Crystal record: FeRuN4 (P2/m)

This crystal was modelled from RuN2 (Pnnm) by making a 1 + 1 superlattice of Ru and Fe (001) planes.

Method
The geometry is from r2SCAN (our DFT code, 500 eV cutoff) under symmetry constraints. Values from the hybrid HSE06 (our DFT code) and PBEsol (Quantum ESPRESSO) follow a separate relaxation.

Computing times, on virtual CPUs of a shared AMD EPYC server
Method | k-points | One run
r2SCAN (our DFT code) | 14×9×8 | 56 s on 1 CPU
r2SCAN (VASP) | 14×9×8 | not given
PBEsol (Quantum ESPRESSO) | 14×9×8 | not given
r2SCAN (our DFT code, second run) | 14×9×8 | 33 s on 1 CPU
mBEEF (VASP) | 14×9×8 | not given
HSE06 (our DFT code) | 13×9×8 | 54 s on 4 CPUs
RPA@r2SCAN (VASP) | n/a | not given
One run is the wall time to compute the 6-atom cell from scratch, at fixed geometry with those k-points, plus any analysis of its bands, orbitals and charges, which differs between methods. The RPA's time for a cell covers about twenty starts of its program, on the primitive cell and several k-meshes, which count as one run.

The properties listed below are for a state with no moment on Fe. HSE06 tends to make a metal's bands too wide and its moments too large, so a GGA is often nearer to measurement. The density of states is a broadened average over interpolated bands, and can be 20% or more from the value at the Fermi level itself.

Structure
The crystal is monoclinic (P2/m). Its primitive cell in JSON:
{"lattice_angstrom": [[0.0, 0.0, 2.6563], [3.9438, 0.03, 0.0], [0.0356, 4.7558, 0.0]], "species": ["N", "N", "N", "N", "Fe", "Ru"], "fractional": [[0.0, 0.8807, 0.5998], [0.0, 0.1193, 0.4002], [0.5, 0.3682, 0.9159], [0.5, 0.6318, 0.0841], [0.0, 0.0, 0.0], [0.5, 0.5, 0.5]]}

Properties
Property | Method and value
Formation energy (eV/atom) | r2SCAN gives 0.263, HSE06 gives 0.466, PBEsol gives 0.066
Volume per atom (Å³) | r2SCAN gives 8.30, HSE06 gives 8.18, PBEsol gives 8.12
Density of states within 0.4 eV of E_F (states/eV per atom) | r2SCAN gives 0.54, HSE06 gives 0.23, PBEsol gives 0.65

It has no band gap in r2SCAN, and the states at the Fermi level are mainly Fe d and Ru d. It has none in HSE06 either. In VASP, r2SCAN gives a formation energy of 0.223 eV/atom. LDA in our DFT code disagrees on the formation energy, giving −0.150 eV/atom. PBEsol+DMFT in the program w2dynamics has no result, as it moved more charge than its fixed density allows.

Stability
At 0 K, LDA in our DFT code finds no imaginary vibration at the zone centre. In r2SCAN it is unstable against its elements. The RPA's numerical error is about 5 meV per atom in a crystal with a clear gap and 15 in one without, or at times three times that, so it doesn't resolve smaller differences. Its formation energies count from magnetic elements whose own energies can be 0.1 to 0.2 eV per atom off. In RPA@r2SCAN (VASP), at the r2SCAN geometry, this crystal's formation energy from the elements is 0.421 eV/atom.